Relaxed structures: InGa4As5

In InGa4As5, every In atom was replaced by Al or Sb. Each began in the structure of InGa4As5, and the atoms and the lattice relaxed within its symmetry.

InGa4As5 (I-4), relaxed in WC (GPAW):
{"group": "I-4", "cell": {"a": 9.112, "c": 5.768}, "sites": [["As", "2b", 0, 0, 0.5], ["As", "8g", 0.1051, 0.7081, 0.0148], ["Ga", "8g", 0.0998, 0.1965, 0.2493], ["In", "2d", 0, 0.5, 0.75]]}

InGa4As5 (I-4), relaxed in revTPSS (VASP):
{"group": "I-4", "cell": {"a": 9.102, "c": 5.764}, "sites": [["As", "2b", 0, 0, 0.5], ["As", "8g", 0.1058, 0.7094, 0.0165], ["Ga", "8g", 0.0997, 0.1964, 0.2494], ["In", "2d", 0, 0.5, 0.75]]}

AlGa4As5 (I-4), relaxed in WC (GPAW):
{"group": "I-4", "cell": {"a": 8.994, "c": 5.688}, "sites": [["Al", "2d", 0, 0.5, 0.75], ["As", "2b", 0, 0, 0.5], ["As", "8g", 0.0998, 0.6995, 0.9997], ["Ga", "8g", 0.1001, 0.1999, 0.2497]]}

AlGa4As5 (I-4), relaxed in revTPSS (VASP):
{"group": "I-4", "cell": {"a": 8.976, "c": 5.678}, "sites": [["Al", "2d", 0, 0.5, 0.75], ["As", "2b", 0, 0, 0.5], ["As", "8g", 0.0998, 0.6999, 0.0007], ["Ga", "8g", 0.1006, 0.1996, 0.2497]]}

SbGa4As5 (I-4), relaxed in PBEsol (VASP):
{"group": "I-4", "cell": {"a": 9.17, "c": 5.88}, "sites": [["As", "2b", 0, 0, 0.5], ["As", "8g", 0.11, 0.7183, 0.0328], ["Ga", "8g", 0.1014, 0.1919, 0.2499], ["Sb", "2d", 0, 0.5, 0.75]]}

SbGa4As5 (I-4), relaxed in WC (GPAW):
{"group": "I-4", "cell": {"a": 9.207, "c": 5.901}, "sites": [["As", "2b", 0, 0, 0.5], ["As", "8g", 0.1094, 0.7172, 0.0313], ["Ga", "8g", 0.1014, 0.192, 0.2498], ["Sb", "2d", 0, 0.5, 0.75]]}

SbGa4As5 (I-4), relaxed in revTPSS (VASP):
{"group": "I-4", "cell": {"a": 9.179, "c": 5.907}, "sites": [["As", "2b", 0, 0, 0.5], ["As", "8g", 0.11, 0.7186, 0.035], ["Ga", "8g", 0.1024, 0.1908, 0.2492], ["Sb", "2d", 0, 0.5, 0.75]]}
